Sc3InGa2Al4N10 (C2)

Sc3InGa2Al4N10 was modelled from In2GaAl2N5 (I-4m2; itself made from AlN by substitution) by replacing 75% of the In by Sc in an ordered pattern.

HSE06: hybrid DFT (VASP), gave the structure
r2SCAN: meta-GGA DFT (VASP), relaxed for itself
PET-MAD-S 1.6: machine-learned potential, relaxed for itself

Computing times, on virtual CPUs of a shared Intel Xeon server
Method | k-points | One run
HSE06 (VASP) | 3×3×3 | 25 min on 16 CPUs
r2SCAN (VASP) | 4×4×4 | 4.8 min on 4 CPUs
MS0 (VASP) | 4×4×4 | 7.3 min on 2 CPUs
PET-MAD-S 1.6 | n/a | under 1 s on 1 CPU
One run is the wall time to compute the 20-atom cell from scratch, at fixed geometry with those k-points, plus any analysis of its bands, orbitals and charges, which differs between methods. Semilocal runs correct the energies, forces and stresses of HSE06 (VASP) for a coarse k-mesh, and a single run's time leaves them out.

The HSE06 k-mesh is coarse, which can put its gap about 0.1 eV off.

data_Sc3InGa2Al4N10
_symmetry_space_group_name_H-M 'C2'
_symmetry_Int_Tables_number 5
_cell_length_a 4.583
_cell_length_b 23.173
_cell_length_c 4.582
_cell_angle_alpha 90
_cell_angle_beta 90.05
_cell_angle_gamma 90
loop_
_atom_site_label
_atom_site_fract_x
_atom_site_fract_y
_atom_site_fract_z
N1 0.2436 0.2518 0.2435
N2 0.2502 0.3632 0.7498
N3 0.25 0.4519 0.2499
N4 0.2502 0.0477 0.2502
N5 0.2562 0.6355 0.2438
Al1 0 0.9079 0.5
Al2 0 0.4079 0
Al3 0 0.5914 0
Al4 0 0.0914 0.5
Ga1 0 0.9997 0
Ga2 0 0.4997 0.5
In1 0 0.6933 0.5
Sc1 0 0.1941 0
Sc2 0 0.8072 0
Sc3 0 0.3072 0.5

Method | Band gap (eV) | Formation energy (eV/atom) | Volume per atom (Å³) | Bulk modulus (GPa)
HSE06 | 3.77 | −1.205 | 12.17 | n/a
r2SCAN | 2.98 | −1.315 | 12.24 | n/a
PET-MAD-S 1.6 | n/a | −1.314 | 12.22 | 175

At 0 K, PET-MAD-S 1.6 finds no imaginary vibration in a supercell of 80 atoms. Its HSE06 energy of mixing from In2GaAl2N5 and Sc2GaAl2N5 in the I-4m2 structure is −5 meV/atom.